Relaxed structures: Cd3Zn3S5Te

In Cd3Zn3S5Te, one Zn atom in 9 (site 1 of 3) was replaced by Al or Cu. All runs used one cell of 36 atoms, in which the atoms and the lattice relaxed.

Cd3Zn3S5Te (P3m1), relaxed in LDA (CP2K):
{"group": "P3m1", "cell": {"a": 4.005, "c": 19.744}, "sites": [["Cd", "1a", 0, 0, 0.5119], ["Cd", "1c", "2/3", "1/3", 0.1572], ["Cd", "1c", "2/3", "1/3", 0.8344], ["S", "1a", 0, 0, 0.8813], ["S", "1b", "1/3", "2/3", 0.2042], ["S", "1b", "1/3", "2/3", 0.5592], ["S", "1c", "2/3", "1/3", 0.0302], ["S", "1c", "2/3", "1/3", 0.7074], ["Te", "1a", 0, 0, 0.372], ["Zn", "1a", 0, 0, 0.9977], ["Zn", "1b", "1/3", "2/3", 0.3193], ["Zn", "1b", "1/3", "2/3", 0.6754]]}

Al substituting for Zn (site 1 of 3) in Cd3Zn3S5Te (P3m1), 1 in 9, spin-polarized, relaxed in PBE (Quantum ESPRESSO):
{"group": "P31m", "cell": {"a": 7.151, "c": 20.221}, "sites": [["Al", "1a", 0, 0, 0.6749], ["Cd", "3c", 0, 0.3363, 0.5112], ["Cd", "3c", 0, 0.6662, 0.1577], ["Cd", "3c", 0, 0.6698, 0.8373], ["S", "1a", 0, 0, 0.203], ["S", "1a", 0, 0, 0.5614], ["S", "2b", "1/3", "2/3", 0.2037], ["S", "2b", "1/3", "2/3", 0.5582], ["S", "3c", 0, 0.3359, 0.8807], ["S", "3c", 0, 0.667, 0.0307], ["S", "3c", 0, 0.6822, 0.7075], ["Te", "3c", 0, 0.3323, 0.3712], ["Zn", "1a", 0, 0, 0.3178], ["Zn", "2b", "1/3", "2/3", 0.3188], ["Zn", "2b", "1/3", "2/3", 0.6739], ["Zn", "3c", 0, 0.3341, 0.9984]]}

Al substituting for Zn (site 1 of 3) in Cd3Zn3S5Te (P3m1), 1 in 9, spin-polarized, relaxed in LDA (CP2K):
{"group": "P31m", "cell": {"a": 6.977, "c": 19.742}, "sites": [["Al", "1a", 0, 0, 0.6748], ["Cd", "3c", 0, 0.3368, 0.5108], ["Cd", "3c", 0, 0.6663, 0.157], ["Cd", "3c", 0, 0.6691, 0.8369], ["S", "1a", 0, 0, 0.2034], ["S", "1a", 0, 0, 0.5605], ["S", "2b", "1/3", "2/3", 0.2039], ["S", "2b", "1/3", "2/3", 0.5589], ["S", "3c", 0, 0.3354, 0.8813], ["S", "3c", 0, 0.667, 0.0298], ["S", "3c", 0, 0.6769, 0.7071], ["Te", "3c", 0, 0.3325, 0.3712], ["Zn", "1a", 0, 0, 0.3181], ["Zn", "2b", "1/3", "2/3", 0.3189], ["Zn", "2b", "1/3", "2/3", 0.6749], ["Zn", "3c", 0, 0.3339, 0.9992]]}

Cu substituting for Zn (site 1 of 3) in Cd3Zn3S5Te (P3m1), 1 in 9, relaxed in PBE (Quantum ESPRESSO):
{"group": "P31m", "cell": {"a": 7.072, "c": 20.289}, "sites": [["Cd", "3c", 0, 0.3282, 0.5164], ["Cd", "3c", 0, 0.6666, 0.1556], ["Cd", "3c", 0, 0.6667, 0.8324], ["Cu", "1a", 0, 0, 0.6792], ["S", "1a", 0, 0, 0.2033], ["S", "1a", 0, 0, 0.563], ["S", "2b", "1/3", "2/3", 0.2034], ["S", "2b", "1/3", "2/3", 0.5594], ["S", "3c", 0, 0.3332, 0.8804], ["S", "3c", 0, 0.6666, 0.0303], ["S", "3c", 0, 0.6696, 0.7073], ["Te", "3c", 0, 0.3332, 0.3733], ["Zn", "1a", 0, 0, 0.3173], ["Zn", "2b", "1/3", "2/3", 0.3174], ["Zn", "2b", "1/3", "2/3", 0.6769], ["Zn", "3c", 0, 0.3332, 0.9952]]}

Cu substituting for Zn (site 1 of 3) in Cd3Zn3S5Te (P3m1), 1 in 9, relaxed in LDA (CP2K):
{"group": "P31m", "cell": {"a": 6.892, "c": 19.848}, "sites": [["Cd", "3c", 0, 0.3276, 0.5156], ["Cd", "3c", 0, 0.6666, 0.155], ["Cd", "3c", 0, 0.6666, 0.8315], ["Cu", "1a", 0, 0, 0.6799], ["S", "1a", 0, 0, 0.204], ["S", "1a", 0, 0, 0.5645], ["S", "2b", "1/3", "2/3", 0.2041], ["S", "2b", "1/3", "2/3", 0.5601], ["S", "3c", 0, 0.3331, 0.8807], ["S", "3c", 0, 0.6666, 0.0297], ["S", "3c", 0, 0.6705, 0.7064], ["Te", "3c", 0, 0.3332, 0.3737], ["Zn", "1a", 0, 0, 0.3178], ["Zn", "2b", "1/3", "2/3", 0.3179], ["Zn", "2b", "1/3", "2/3", 0.6774], ["Zn", "3c", 0, 0.3332, 0.9956]]}
